NaLaZr2O6 (Pmm2)

NaLaZr2O6 was derived from KLaZr2O6 (Pmm2; itself made from BaTiO3 by substitution) by replacing K by Na.

How was it computed?
VASP relaxed the cell in PBEsol, with PBE PAW potentials (O, Na_pv, Zr_sv, La), a 520 eV cutoff, Gaussian smearing of 0.02 eV. A copy was also relaxed with the machine-learned potential MACE-MPA-0.

Computing times, on virtual CPUs of a shared server
Method | k-points | One run
PBEsol (VASP) | 7×3×6 | 2.8 min on 1 CPU
MACE-MPA-0 | n/a | under 1 s on 1 CPU
One run is the wall time to compute the 10-atom cell from scratch, at fixed geometry with those k-points, plus any analysis of its bands, orbitals and charges, which differs between methods.

A machine-learned potential finds that this structure, once disturbed, distorts and gains at least 61 meV per atom.

Where are the atoms?
The crystal is orthorhombic, Pmm2 (No. 25), with a = 4.070 Å, b = 8.260 Å, c = 4.138 Å. Its sites are O 2h (1/2, 0.278, 0.967), 1a (0, 0, 0.973), 2g (0, 0.283, 0.439), 1b (0, 1/2, 0.973); Na 1c (1/2, 0, 0.316); Zr 2g (0, 0.246, 0.920); La 1d (1/2, 1/2, 0.367). Na has 4 O at 2.48 to 2.72 Å; La has 8 O at 2.47 to 2.73 Å; Zr has 6 O at 2.01 to 2.17 Å.

What does the calculation predict?
Band gap (eV): PBEsol gives 3.41
Formation energy (eV/atom): PBEsol gives −3.260, MACE-MPA-0 gives −3.270
Volume per atom (Å³): PBEsol gives 13.91, MACE-MPA-0 gives 14.63
Bulk modulus (GPa): MACE-MPA-0 gives 127
Harmonic-mean electron mass (m_e): PBEsol gives 0.809

In PBEsol the gap is indirect; the valence edge is mainly O p; the conduction edge is mainly Zr d. mBJ in the program VASP has no result, as it failed a test of convergence. The hybrid HSE06@PBE in the program GPAW has no result, as it didn't converge within the allowed steps.

What is known of its stability?
At 0 K, MACE-MPA-0 finds it unstable, with imaginary vibration in a supercell of 40 atoms (down to 151i cm⁻¹).